Relaxed structures: SrIrFeB2

In SrIrFeB2, every Ir atom was replaced by Cu, Ru or Rh. Each began in the structure of SrIrFeB2, and the atoms and the lattice relaxed within its symmetry.

SrIrFeB2 (I-4m2), spin-polarized, relaxed in HISS (doubtful):
{"group": "I-4m2", "cell": {"a": 3.975, "c": 10.591}, "sites": [["B", "4e", 0, 0, 0.3027], ["Fe", "2c", 0, 0.5, 0.25], ["Ir", "2d", 0, 0.5, 0.75], ["Sr", "2a", 0, 0, 0]]}

SrCuFeB2 (I-4m2), spin-polarized, relaxed in PBEsol:
{"group": "I-4m2", "cell": {"a": 3.58, "c": 10.669}, "sites": [["B", "4e", 0, 0, 0.3337], ["Cu", "2d", 0, 0.5, 0.75], ["Fe", "2c", 0, 0.5, 0.25], ["Sr", "2a", 0, 0, 0]]}

SrCuFeB2 (I-4m2), spin-polarized, relaxed in HSE06 (doubtful):
{"group": "I-4m2", "cell": {"a": 3.761, "c": 10.636}, "sites": [["B", "4e", 0, 0, 0.3262], ["Cu", "2d", 0, 0.5, 0.75], ["Fe", "2c", 0, 0.5, 0.25], ["Sr", "2a", 0, 0, 0]]}

SrCuFeB2 (I-4m2), spin-polarized, relaxed in HISS (doubtful):
{"group": "I-4m2", "cell": {"a": 3.796, "c": 10.548}, "sites": [["B", "4e", 0, 0, 0.3223], ["Cu", "2d", 0, 0.5, 0.75], ["Fe", "2c", 0, 0.5, 0.25], ["Sr", "2a", 0, 0, 0]]}

SrRuFeB2 (I-4m2), spin-polarized, relaxed in PBEsol:
{"group": "I-4m2", "cell": {"a": 3.811, "c": 10.459}, "sites": [["B", "4e", 0, 0, 0.3173], ["Fe", "2c", 0, 0.5, 0.25], ["Ru", "2d", 0, 0.5, 0.75], ["Sr", "2a", 0, 0, 0]]}

SrRuFeB2 (I-4m2), spin-polarized, relaxed in HSE06:
{"group": "I-4m2", "cell": {"a": 3.848, "c": 10.723}, "sites": [["B", "4e", 0, 0, 0.315], ["Fe", "2c", 0, 0.5, 0.25], ["Ru", "2d", 0, 0.5, 0.75], ["Sr", "2a", 0, 0, 0]]}

SrRuFeB2 (I-4m2), spin-polarized, relaxed in HISS:
{"group": "I-4m2", "cell": {"a": 3.855, "c": 10.682}, "sites": [["B", "4e", 0, 0, 0.3121], ["Fe", "2c", 0, 0.5, 0.25], ["Ru", "2d", 0, 0.5, 0.75], ["Sr", "2a", 0, 0, 0]]}

SrRhFeB2 (I-4m2), relaxed in PBEsol:
{"group": "I-4m2", "cell": {"a": 3.786, "c": 10.376}, "sites": [["B", "4e", 0, 0, 0.3196], ["Fe", "2c", 0, 0.5, 0.25], ["Rh", "2d", 0, 0.5, 0.75], ["Sr", "2a", 0, 0, 0]]}

SrRhFeB2 (I-4m2), relaxed in HSE06 (doubtful: a missing or small moment may come from starting with too little spin, or none):
{"group": "I-4m2", "cell": {"a": 3.867, "c": 10.258}, "sites": [["B", "4e", 0, 0, 0.3048], ["Fe", "2c", 0, 0.5, 0.25], ["Rh", "2d", 0, 0.5, 0.75], ["Sr", "2a", 0, 0, 0]]}

SrRhFeB2 (I-4m2), relaxed in HISS (doubtful: a missing or small moment may come from starting with too little spin, or none):
{"group": "I-4m2", "cell": {"a": 3.879, "c": 10.185}, "sites": [["B", "4e", 0, 0, 0.2999], ["Fe", "2c", 0, 0.5, 0.25], ["Rh", "2d", 0, 0.5, 0.75], ["Sr", "2a", 0, 0, 0]]}
